Cs2YbBrCl3 (Cmme)

Cs2YbBrCl3 was derived from Cs2YbCl4 (I4/mmm) by replacing 25% of the Cl by Br in an ordered pattern, then rearranging the Br and Cl atoms into a pattern of space group Cmme.

Method
We optimised the atoms and lattice with plane-wave HSE06 in VASP, keeping the symmetry. For comparison we relaxed it with r2SCAN (VASP).

Computing times, on virtual CPUs of a shared Intel Xeon server
Method | k-points | One run
HSE06 (VASP) | 2×2×2 | 7.3 min on 8 CPUs
r2SCAN (VASP) | 4×3×4 | 5.5 min on 2 CPUs
mTASK (VASP) | 4×3×4 | 5.3 min on 2 CPUs
DD-RSH-CAM (VASP) | 2×2×2 | 4.2 min on 12 CPUs
One run is the wall time to compute the 14-atom cell from scratch, at fixed geometry with those k-points, plus any analysis of its bands, orbitals and charges, which differs between methods. One run of DD-RSH-CAM (VASP) leaves out the run for its permittivity. Semilocal runs correct the energies, forces and stresses of HSE06 (VASP) for a coarse k-mesh, and a single run's time leaves them out.

The formation energy's elemental references include the Br2 molecule. HSE06: The 4f electrons are frozen in the core as in Yb2+, so there are no 4f levels or moments. r2SCAN: The 4f electrons are frozen in the core as in Yb2+, so there are no 4f levels or moments. HSE06 (VASP): With the Yb_2 pseudopotential, volumes can be far from those in all-electron runs with the same functional: YbO's is 5% smaller and YbF2's over 10% smaller, while YbS's is 4% larger. r2SCAN (VASP): With the Yb_2 pseudopotential, volumes can be far from those in all-electron runs with the same functional: YbO's is 5% smaller and YbF2's over 10% smaller, while YbS's is 4% larger. The HSE06 k-mesh is coarse, which can put its gap about 0.05 eV off.

Properties
Band gap (eV): HSE06 gives 5.83, r2SCAN gives 5.34
Formation energy (eV/atom): r2SCAN gives −2.507
Volume per atom (Å³): HSE06 gives 37.65, r2SCAN gives 36.77

In HSE06 the gap is nearly direct in this ordered cell; the valence edge is mainly Br p; the conduction edge is mainly Cl s, Cs s and Yb s. mTASK in the program VASP disagrees on the band gap, giving 7.98 eV. The hybrid DD-RSH-CAM in the program VASP disagrees on the band gap, giving 7.79 eV.

Stability
At 0 K, PBEsol in the program VASP finds a vibration that is very soft or unstable. In HSE06 another ordering, of space group Cmcm, lies 28 meV/atom lower.

Structure
The crystal is orthorhombic (Cmme). Its primitive cell in POSCAR format:
Cs2YbBrCl3
1.0
5.4943 5.4943 0
5.5434 -5.5434 0
-2.7471 -2.7471 -8.6535
Br Cl Cs Yb
2 6 4 2
Direct
0.75 0.25 0
0.25 0.25 0
0.25 0.75 0
0.75 0.75 0
0.8441 0.9829 0.6882
0.3441 0.5171 0.6882
0.6559 0.5171 0.3118
0.1559 0.9829 0.3118
0.6449 0.9902 0.2899
0.1449 0.5098 0.2899
0.8551 0.5098 0.7101
0.3551 0.9902 0.7101
0 0.9858 0
0.5 0.5142 0